Relaxed structures: Cd4HgTe5

One point defect at a time was put into Cd4HgTe5: Te vacancy (site 4 of 5); Hg-on-Te antisite (site 5 of 5); H interstitial. The perfect cell has 30 atoms. Its lattice was held, and the atoms relaxed.

Cd4HgTe5 (Cm), relaxed in r2SCAN:
{"group": "Cm", "cell": {"a": 15.384, "b": 4.643, "c": 11.36, "beta": 119.54}, "sites": [["Cd", "2a", 0.1001, 0.5, 0.3998], ["Cd", "2a", 0.3001, 0.5, 0.1998], ["Cd", "2a", 0.3996, 0, 0.5999], ["Cd", "2a", 0.4998, 0.5, 0], ["Hg", "2a", 0.2, 0, 0.7999], ["Te", "2a", 0.0001, 0, 0.2502], ["Te", "2a", 0.0994, 0.5, 0.6492], ["Te", "2a", 0.2001, 0, 0.0508], ["Te", "2a", 0.3001, 0.5, 0.45], ["Te", "2a", 0.4006, 0, 0.8503]]}

Cd4HgTe5 (Cm), relaxed in r2SCAN+D3(BJ):
{"group": "Cm", "cell": {"a": 15.29, "b": 4.615, "c": 11.29, "beta": 119.54}, "sites": [["Cd", "2a", 0.1, 0.5, 0.3997], ["Cd", "2a", 0.3001, 0.5, 0.1999], ["Cd", "2a", 0.3996, 0, 0.5999], ["Cd", "2a", 0.4999, 0.5, 0.0001], ["Hg", "2a", 0.2, 0, 0.7999], ["Te", "2a", 0.0001, 0, 0.2501], ["Te", "2a", 0.0994, 0.5, 0.6492], ["Te", "2a", 0.2002, 0, 0.0507], ["Te", "2a", 0.3, 0.5, 0.4501], ["Te", "2a", 0.4007, 0, 0.8504]]}

A neutral Te vacancy (site 4 of 5) in Cd4HgTe5 (Cm), 30-atom cell, relaxed in r2SCAN:
29
Lattice="-7.6921 -6.9648 0.0024 -7.6921 6.9648 0.0024 5.5973 0 -9.8853" pbc="T T T"
Te 0.777 -2.322 -9.564
Hg -6.186 0 -9.629
Te 0.777 2.322 -9.564
Cd 1.399 0 -8.008
Cd -6.165 -2.618 -7.803
Cd -6.165 2.618 -7.803
Te -3.402 -2.325 -7.484
Te 4.223 0 -7.463
Te -3.402 2.325 -7.484
Cd -2.835 -4.625 -5.889
Cd -2.799 0 -5.949
Cd -2.835 4.625 -5.889
Te -7.678 -2.281 -5.486
Te 0.019 0 -5.53
Te -7.678 2.281 -5.486
Cd -6.814 -4.637 -4.088
Cd -6.814 4.637 -4.088
Cd -7.024 0 -3.845
Te -4.192 0 -3.493
Te -4.111 -4.931 -3.409
Te -4.111 4.931 -3.409
Hg -3.444 -2.487 -2.318
Hg -3.444 2.487 -2.318
Te -8.323 -4.572 -1.628
Te -8.323 4.572 -1.628
Te -8.625 0 -1.532
Cd -0.602 0 -0.246
Cd -7.628 -2.208 -0.136
Cd -7.628 2.208 -0.136

A neutral Te vacancy (site 4 of 5) in Cd4HgTe5 (Cm), 30-atom cell, relaxed in PBEsol:
29
Lattice="-7.613 -6.8952 0.0034 -7.613 6.8952 0.0034 5.5411 0 -9.7822" pbc="T T T"
Te 0.759 -2.307 -9.458
Hg -5.813 0 -9.512
Te 0.759 2.307 -9.458
Cd 1.379 0 -7.92
Cd -6.112 -2.511 -7.766
Cd -6.112 2.511 -7.766
Te -3.362 -2.309 -7.398
Te 4.171 0 -7.384
Te -3.362 2.309 -7.398
Cd -2.786 0 -5.881
Cd -2.815 -4.588 -5.814
Cd -2.815 4.588 -5.814
Te 0.007 0 -5.47
Te -7.602 -2.267 -5.437
Te -7.602 2.267 -5.437
Cd -6.731 -4.597 -4.051
Cd -6.731 4.597 -4.051
Cd -6.979 0 -3.832
Te -4.178 0 -3.449
Te -4.059 -4.915 -3.347
Te -4.059 4.915 -3.347
Hg -3.44 -2.461 -2.262
Hg -3.44 2.461 -2.262
Te -8.255 -4.52 -1.63
Te -8.255 4.52 -1.63
Te -8.573 0 -1.51
Cd -0.617 0 -0.256
Cd -7.562 -2.2 -0.131
Cd -7.562 2.2 -0.131

A neutral Te vacancy (site 4 of 5) in Cd4HgTe5 (Cm), 30-atom cell, relaxed in r2SCAN+D3(BJ):
29
Lattice="-7.6449 -6.9226 0.0029 -7.6449 6.9226 0.0029 5.5636 0 -9.8244" pbc="T T T"
Hg -6.218 0 -9.674
Te 0.773 -2.307 -9.506
Te 0.773 2.307 -9.506
Cd 1.407 0 -7.955
Cd -6.144 -2.555 -7.79
Cd -6.144 2.555 -7.79
Te -3.389 -2.312 -7.433
Te -11.074 0 -7.405
Te -3.389 2.312 -7.433
Cd -2.784 0 -5.909
Cd -2.821 -4.597 -5.834
Cd -2.821 4.597 -5.834
Te -7.628 -2.265 -5.456
Te 0.022 0 -5.494
Te -7.628 2.265 -5.456
Cd -6.756 -4.606 -4.066
Cd -6.756 4.606 -4.066
Cd -6.999 0 -3.81
Te -4.176 0 -3.464
Te -4.075 -4.925 -3.353
Te -4.075 4.925 -3.353
Hg -3.414 -2.47 -2.295
Hg -3.414 2.47 -2.295
Te -8.256 -4.544 -1.616
Te -8.256 4.544 -1.616
Te -8.612 0 -1.515
Cd -0.533 0 -0.233
Cd -7.584 -2.188 -0.129
Cd -7.584 2.188 -0.129

A neutral Hg-on-Te antisite (site 5 of 5) in Cd4HgTe5 (Cm), 30-atom cell, relaxed in r2SCAN:
30
Lattice="-7.6921 -6.9648 0.0024 -7.6921 6.9648 0.0024 5.5973 0 -9.8853" pbc="T T T"
Cd -9.744 0 -9.878
Te -6.945 0 -9.384
Te 0.719 -2.293 -9.307
Te 0.719 2.293 -9.307
Cd -6.276 -2.313 -7.92
Cd -6.276 2.313 -7.92
Cd 1.42 0 -7.802
Te -3.483 -2.39 -7.436
Te -11.145 0 -7.385
Te -3.483 2.39 -7.436
Cd -2.733 0 -6.207
Cd -2.775 -4.667 -5.882
Cd -2.775 4.667 -5.882
Te -7.645 -2.378 -5.416
Te -0.04 0 -5.361
Te -7.645 2.378 -5.416
Cd -7.319 0 -4.012
Cd -6.966 -4.679 -3.848
Hg -4.217 0 -3.792
Cd -6.966 4.679 -3.848
Te -4.168 -4.629 -3.422
Te -4.168 4.629 -3.422
Hg -3.639 -2.162 -2.032
Hg -11.14 0 -2.007
Hg -3.639 2.162 -2.032
Te -8.437 -4.674 -1.452
Te -8.437 4.674 -1.452
Te -8.317 0 -1.409
Cd -7.634 -2.393 -0.005
Cd -7.634 2.393 -0.005

A neutral Hg-on-Te antisite (site 5 of 5) in Cd4HgTe5 (Cm), 30-atom cell, relaxed in PBEsol:
30
Lattice="-7.613 -6.8952 0.0034 -7.613 6.8952 0.0034 5.5411 0 -9.7822" pbc="T T T"
Cd -2.031 -2.35 -9.77
Cd -2.031 2.35 -9.77
Te -6.884 0 -9.285
Te 0.711 -2.266 -9.24
Te 0.711 2.266 -9.24
Cd -6.213 -2.301 -7.846
Cd -6.213 2.301 -7.846
Cd 1.398 0 -7.737
Te -3.453 -2.356 -7.341
Te -11.037 0 -7.321
Te -3.453 2.356 -7.341
Cd -2.746 0 -6.063
Cd -2.735 -4.627 -5.837
Cd -2.735 4.627 -5.837
Te -7.559 -2.35 -5.37
Te -7.559 2.35 -5.37
Te -0.05 0 -5.32
Cd -7.146 0 -3.962
Cd -6.912 -4.63 -3.829
Cd -6.912 4.63 -3.829
Hg -4.162 0 -3.616
Te -4.139 -4.615 -3.413
Te -4.139 4.615 -3.413
Hg -3.566 -2.233 -2.008
Hg -11.018 0 -1.956
Hg -3.566 2.233 -2.008
Te -8.354 -4.618 -1.439
Te -8.233 0 -1.405
Te -8.354 4.618 -1.439
Cd -15.196 0 -0.001

A neutral Hg-on-Te antisite (site 5 of 5) in Cd4HgTe5 (Cm), 30-atom cell, relaxed in r2SCAN+D3(BJ):
30
Lattice="-7.6449 -6.9226 0.0029 -7.6449 6.9226 0.0029 5.5636 0 -9.8244" pbc="T T T"
Cd -9.678 0 -9.796
Te -6.892 0 -9.343
Te 0.715 -2.271 -9.246
Te 0.715 2.271 -9.246
Cd -6.241 -2.295 -7.878
Cd -6.241 2.295 -7.878
Cd 1.406 0 -7.73
Te -3.463 -2.382 -7.395
Te -3.463 2.382 -7.395
Te -11.079 0 -7.318
Cd -2.713 0 -6.192
Cd -2.764 -4.634 -5.827
Cd -2.764 4.634 -5.827
Te -7.6 -2.376 -5.389
Te -7.6 2.376 -5.389
Te -0.048 0 -5.305
Cd -7.244 0 -4.011
Cd -6.91 -4.647 -3.811
Hg -4.251 0 -3.825
Cd -6.91 4.647 -3.811
Te -4.133 -4.558 -3.374
Te -4.133 4.558 -3.374
Hg -3.61 -2.073 -2.007
Hg -11.069 0 -2.038
Hg -3.61 2.073 -2.007
Te -8.388 -4.651 -1.434
Te -8.259 0 -1.422
Te -8.388 4.651 -1.434
Cd -7.589 -2.37 -0.013
Cd -7.589 2.37 -0.013

A neutral H interstitial in Cd4HgTe5 (Cm), 30-atom cell, relaxed in r2SCAN:
31
Lattice="-7.6921 -6.9648 0.0024 -7.6921 6.9648 0.0024 5.5973 0 -9.8853" pbc="T T T"
Cd -2.088 -2.293 -9.868
Cd -9.758 0.012 -9.858
Te -6.97 0.034 -9.405
Te 0.677 -2.299 -9.316
Te 0.69 2.332 -9.322
Cd -6.322 -2.263 -7.912
Cd 1.426 0.002 -7.872
Cd -6.302 2.33 -7.894
Te -3.49 2.399 -7.521
Te -3.483 -6.95 -7.419
Te -3.534 -2.281 -7.429
Cd -2.774 0.08 -6.092
Cd -2.864 -4.605 -5.96
Cd -2.771 4.653 -5.964
Te -7.777 2.375 -5.474
Te -7.685 -2.297 -5.428
Te -0.029 0.03 -5.439
Cd -7.014 -4.627 -3.966
Cd -7.134 0.067 -3.992
Cd -7.012 4.658 -3.998
Te -4.319 0.524 -3.723
Te -4.23 -4.71 -3.491
Te -4.214 4.606 -3.528
H -3.944 -1.049 -2.942
Hg -11.216 -0.065 -2.046
Hg -3.432 -2.535 -1.858
Hg -3.415 2.511 -1.785
Te -8.336 -4.623 -1.459
Te -8.404 -0.001 -1.486
Te -8.3 4.683 -1.494
Cd -7.674 2.337 -0.086

A neutral H interstitial in Cd4HgTe5 (Cm), 30-atom cell, relaxed in PBEsol:
31
Lattice="-7.613 -6.8952 0.0034 -7.613 6.8952 0.0034 5.5411 0 -9.7822" pbc="T T T"
Cd -2.051 -6.861 -9.755
Te -6.905 0.048 -9.304
Te 0.651 -2.262 -9.212
Te 0.681 2.313 -9.243
Cd -6.26 -2.242 -7.843
Cd 1.417 0.022 -7.795
Cd -6.235 2.315 -7.809
Te -3.5 -2.271 -7.373
Te -3.458 2.364 -7.415
Te -3.445 -6.879 -7.339
Cd -2.732 0.045 -6.034
Cd -2.807 -4.557 -5.911
Cd -2.757 4.606 -5.892
Te -7.617 -2.287 -5.39
Te -0.019 0.02 -5.388
Te -7.673 2.337 -5.406
Cd -6.923 4.605 -3.961
Cd -6.952 -4.585 -3.929
Cd -7.07 0.03 -3.947
Te -4.281 0.473 -3.701
Te -4.191 -4.623 -3.48
Te -4.163 4.612 -3.472
H -3.874 -1.045 -2.852
Hg -11.095 -0.005 -2
Hg -3.36 -2.563 -1.766
Hg -3.412 2.466 -1.822
Te -8.27 -4.577 -1.461
Te -8.321 0.018 -1.464
Te -8.196 4.648 -1.474
Cd -7.599 2.323 -0.058
Cd -7.628 -2.276 -0.008

A neutral H interstitial in Cd4HgTe5 (Cm), 30-atom cell, relaxed in r2SCAN+D3(BJ):
31
Lattice="-7.6449 -6.9226 0.0029 -7.6449 6.9226 0.0029 5.5636 0 -9.8244" pbc="T T T"
Cd -2.07 -2.272 -9.799
Cd -9.693 0.01 -9.788
Te -6.921 0.037 -9.353
Te 0.681 -2.281 -9.264
Te 0.673 2.318 -9.252
Cd -6.287 -2.243 -7.863
Cd 1.419 0.002 -7.817
Cd -6.258 2.317 -7.846
Te -3.465 2.392 -7.481
Te -3.46 -6.908 -7.366
Te -3.515 -2.262 -7.38
Cd -2.759 0.087 -6.054
Cd -2.853 -4.571 -5.921
Cd -2.749 4.623 -5.921
Te -7.631 -2.278 -5.388
Te -0.03 0.031 -5.401
Te -7.735 2.363 -5.447
Cd -7.085 0.075 -3.964
Cd -6.968 4.628 -3.977
Cd -6.968 -4.596 -3.94
Te -4.29 0.541 -3.7
Te -4.201 -4.689 -3.463
Te -4.188 4.546 -3.504
H -3.932 -1.061 -2.954
Hg -11.15 -0.09 -2.047
Hg -3.418 -2.512 -1.858
Hg -3.38 2.473 -1.742
Te -8.356 -0.004 -1.478
Te -8.258 4.665 -1.491
Te -8.271 -4.593 -1.441
Cd -7.636 2.328 -0.1
